Crystal record: Hg3CdS2Se2 (Cmm2)

Hg3CdS2Se2 was modelled from Hg3ZnS2Se2 (Cmm2; itself made from Cd3ZnS4 by substitution) by replacing Zn by Cd.

Structure relaxed by r2SCAN in our DFT code. Relaxed separately: the hybrid HSE06 (VASP) and PBEsol (our DFT code).

Computing times, on virtual CPUs of a shared Intel Xeon server
Method | k-points | One run
r2SCAN (our DFT code) | 5×5×5 | 2.1 min on 1 CPU
r2SCAN (VASP) | 5×5×5 | not given
PBEsol (our DFT code) | 5×5×5 | 85 s on 1 CPU
rSCAN (VASP) | 5×5×5 | not given
TASK (VASP) | 5×5×5 | not given
B1WC (VASP) | 3×3×3 | not given
HSE06 (VASP) | 3×3×3 | not given
One run is the wall time to compute the 8-atom cell from scratch, at fixed geometry with those k-points, plus any analysis of its bands, orbitals and charges, which differs between methods. Semilocal runs correct the energies, forces and stresses of B1WC (VASP) and HSE06 (VASP) for a coarse k-mesh, and a single run's time leaves them out.

Spin-orbit coupling is left out of the properties listed below, though the crystal holds Hg. The formation energy's elemental references include the S8 molecule. The HSE06 k-mesh is coarse, which can put its gap about 0.1 eV off. A review of the runs doubts the band gap from B1WC (VASP), as the run may have ended in a false, metastable or unconverged electronic or spin state.

Band gap (eV): r2SCAN gives 0.00, HSE06 gives 0.47, PBEsol gives 0.00
Formation energy (eV/atom): r2SCAN gives −0.372, HSE06 gives −0.375, PBEsol gives −0.297
Volume per atom (Å³): r2SCAN gives 27.58, HSE06 gives 27.61, PBEsol gives 26.88
Bulk modulus (GPa): PBEsol gives 56
Harmonic-mean electron mass (m_e): HSE06 gives 0.045
Harmonic-mean hole mass (m_e): HSE06 gives 0.12

It has no band gap in r2SCAN.

At 0 K, r2SCAN finds no imaginary vibration at the zone centre.

data_Hg3CdS2Se2
_symmetry_space_group_name_H-M 'Cmm2'
_symmetry_Int_Tables_number 35
_cell_length_a 8.537
_cell_length_b 8.545
_cell_length_c 6.049
_cell_angle_alpha 90
_cell_angle_beta 90
_cell_angle_gamma 90
loop_
_atom_site_label
_atom_site_fract_x
_atom_site_fract_y
_atom_site_fract_z
S1 0.2493 0 0.2487
Cd1 0 0 0.0153
Se1 0 0.2475 0.7516
Hg1 0.25 0.25 0.4877
Hg2 0 0.5 0.0085

Cd has 2 S at 2.55 and 2 Se at 2.65 Å; Hg has 2 S at 2.58 to 2.59 and 2 Se at 2.66 to 2.67 Å.